Relaxed structures: Be3HgZn2Te6

In Be3HgZn2Te6, one Te atom in 18 (next to 3 Be and 1 Zn) was replaced by P or Cl. All runs used one cell of 36 atoms, in which the atoms and the lattice relaxed.

Be3HgZn2Te6 (P3m1), relaxed in r2SCAN (VASP):
{"group": "P3m1", "cell": {"a": 4.191, "c": 20.992}, "sites": [["Be", "1b", "1/3", "2/3", 0.4957], ["Be", "1b", "1/3", "2/3", 0.8436], ["Be", "1c", "2/3", "1/3", 0.9975], ["Hg", "1c", "2/3", "1/3", 0.663], ["Te", "1b", "1/3", "2/3", 0.0344], ["Te", "1b", "1/3", "2/3", 0.3786], ["Te", "1b", "1/3", "2/3", 0.7276], ["Te", "1c", "2/3", "1/3", 0.2067], ["Te", "1c", "2/3", "1/3", 0.5312], ["Te", "1c", "2/3", "1/3", 0.8802], ["Zn", "1b", "1/3", "2/3", 0.1598], ["Zn", "1c", "2/3", "1/3", 0.3316]]}

Be3HgZn2Te6 (P3m1), relaxed in PBEsol (VASP):
{"group": "P3m1", "cell": {"a": 4.156, "c": 20.811}, "sites": [["Be", "1b", "1/3", "2/3", 0.156], ["Be", "1b", "1/3", "2/3", 0.5037], ["Be", "1c", "2/3", "1/3", 0.0025], ["Hg", "1c", "2/3", "1/3", 0.3369], ["Te", "1b", "1/3", "2/3", 0.2722], ["Te", "1b", "1/3", "2/3", 0.621], ["Te", "1b", "1/3", "2/3", 0.9663], ["Te", "1c", "2/3", "1/3", 0.1201], ["Te", "1c", "2/3", "1/3", 0.4688], ["Te", "1c", "2/3", "1/3", 0.7935], ["Zn", "1b", "1/3", "2/3", 0.8406], ["Zn", "1c", "2/3", "1/3", 0.6684]]}

P substituting for Te (next to 3 Be and 1 Zn) in Be3HgZn2Te6 (P3m1), 1 in 18, relaxed in r2SCAN (VASP):
{"group": "P31m", "cell": {"a": 7.163, "c": 21.025}, "sites": [["Be", "1a", 0, 0, 0.495], ["Be", "1a", 0, 0, 0.8459], ["Be", "2b", "1/3", "2/3", 0.4936], ["Be", "2b", "1/3", "2/3", 0.8493], ["Be", "3c", 0, 0.704, 0.0043], ["Hg", "3c", 0, 0.6641, 0.6617], ["P", "1a", 0, 0, 0.032], ["Te", "1a", 0, 0, 0.3793], ["Te", "1a", 0, 0, 0.7281], ["Te", "2b", "1/3", "2/3", 0.035], ["Te", "2b", "1/3", "2/3", 0.3774], ["Te", "2b", "1/3", "2/3", 0.7306], ["Te", "3c", 0, 0.6658, 0.5307], ["Te", "3c", 0, 0.6703, 0.8836], ["Te", "3c", 0, 0.6755, 0.205], ["Zn", "1a", 0, 0, 0.1413], ["Zn", "2b", "1/3", "2/3", 0.1579], ["Zn", "3c", 0, 0.6687, 0.3283]]}

P substituting for Te (next to 3 Be and 1 Zn) in Be3HgZn2Te6 (P3m1), 1 in 18, relaxed in PBEsol (VASP):
{"group": "P31m", "cell": {"a": 7.099, "c": 20.849}, "sites": [["Be", "1a", 0, 0, 0.4959], ["Be", "1a", 0, 0, 0.8463], ["Be", "2b", "1/3", "2/3", 0.4942], ["Be", "2b", "1/3", "2/3", 0.8495], ["Be", "3c", 0, 0.7014, 0.0041], ["Hg", "3c", 0, 0.6641, 0.662], ["P", "1a", 0, 0, 0.0306], ["Te", "1a", 0, 0, 0.3799], ["Te", "1a", 0, 0, 0.7286], ["Te", "2b", "1/3", "2/3", 0.034], ["Te", "2b", "1/3", "2/3", 0.3778], ["Te", "2b", "1/3", "2/3", 0.7311], ["Te", "3c", 0, 0.6657, 0.5308], ["Te", "3c", 0, 0.67, 0.8837], ["Te", "3c", 0, 0.6769, 0.2047], ["Zn", "1a", 0, 0, 0.1401], ["Zn", "2b", "1/3", "2/3", 0.1575], ["Zn", "3c", 0, 0.669, 0.3282]]}

Cl substituting for Te (next to 3 Be and 1 Zn) in Be3HgZn2Te6 (P3m1), 1 in 18, relaxed in r2SCAN (VASP):
36
Lattice="6.3407 -3.6959 -0.0257 -6.3102 -3.6432 0.0515 0.1274 0.0735 -20.9514" pbc="T T T"
Be -0.451 -4.511 -20.687
Be 2.201 -1.817 -20.713
Te 4.306 -4.862 -18.512
Te 0.047 -4.828 -18.408
Te 2.175 -1.227 -18.434
Be 2.231 -6.06 -17.74
Be 0.044 -2.401 -17.617
Be 4.275 -2.443 -17.642
Te 2.139 -6.112 -15.316
Te 4.252 -2.465 -15.24
Te 0.014 -2.411 -15.215
Hg 0.076 -4.862 -13.888
Hg 4.218 -4.912 -13.889
Hg 2.16 -1.185 -13.914
Te 0.071 -4.856 -11.089
Te 4.286 -4.873 -11.099
Te 2.163 -1.193 -11.114
Be 2.18 -6.089 -10.361
Be 0.068 -2.413 -10.364
Be -2.033 -6.06 -10.339
Te 2.19 -6.083 -7.89
Te -2.023 -6.047 -7.866
Te 0.084 -2.411 -7.892
Zn 4.317 -4.855 -7.011
Zn -4.125 -4.817 -6.885
Zn 0.099 -4.846 -6.911
Te 4.382 -4.818 -4.361
Te -4.098 -4.767 -4.217
Te 0.156 -4.848 -4.243
Zn -1.999 -6.031 -3.351
Zn 0.11 -2.398 -3.377
Zn 2.326 -6.005 -3.332
Cl 2.609 -5.841 -0.884
Te 4.185 -2.505 -0.761
Te -0.054 -2.448 -0.735
Be 4.214 -4.915 -0.014

Cl substituting for Te (next to 3 Be and 1 Zn) in Be3HgZn2Te6 (P3m1), 1 in 18, relaxed in PBEsol (VASP):
36
Lattice="6.2865 -3.665 -0.0238 -6.2557 -3.6117 0.0476 0.118 0.0681 -20.7523" pbc="T T T"
Be -0.426 -4.492 -20.504
Be 2.175 -1.775 -20.527
Te 4.265 -4.823 -18.326
Te 0.049 -4.792 -18.219
Te 2.153 -1.213 -18.243
Be 2.201 -6.015 -17.571
Be 0.041 -2.382 -17.463
Be 4.236 -2.426 -17.487
Te 2.118 -6.062 -15.157
Te 0.009 -2.391 -15.068
Te 4.212 -2.448 -15.092
Hg 4.183 -4.87 -13.753
Hg 0.068 -4.821 -13.757
Hg 2.137 -1.182 -13.781
Te 0.072 -4.814 -10.989
Te 4.251 -4.831 -10.993
Te 2.145 -1.183 -11.013
Be -2.016 -6.008 -10.255
Be 2.161 -6.038 -10.279
Be 0.067 -2.393 -10.279
Te -2.013 -5.998 -7.804
Te 2.162 -6.038 -7.832
Te 0.078 -2.395 -7.828
Zn 4.27 -4.82 -6.95
Zn -4.097 -4.778 -6.822
Zn 0.092 -4.81 -6.846
Te 4.337 -4.782 -4.324
Te 0.157 -4.811 -4.203
Te -4.065 -4.721 -4.179
Zn -1.983 -5.984 -3.321
Zn 2.305 -5.955 -3.26
Zn 0.105 -2.377 -3.344
Cl 2.554 -5.811 -0.843
Te 4.152 -2.501 -0.748
Te -0.067 -2.417 -0.724
Be 4.168 -4.879 -0.013
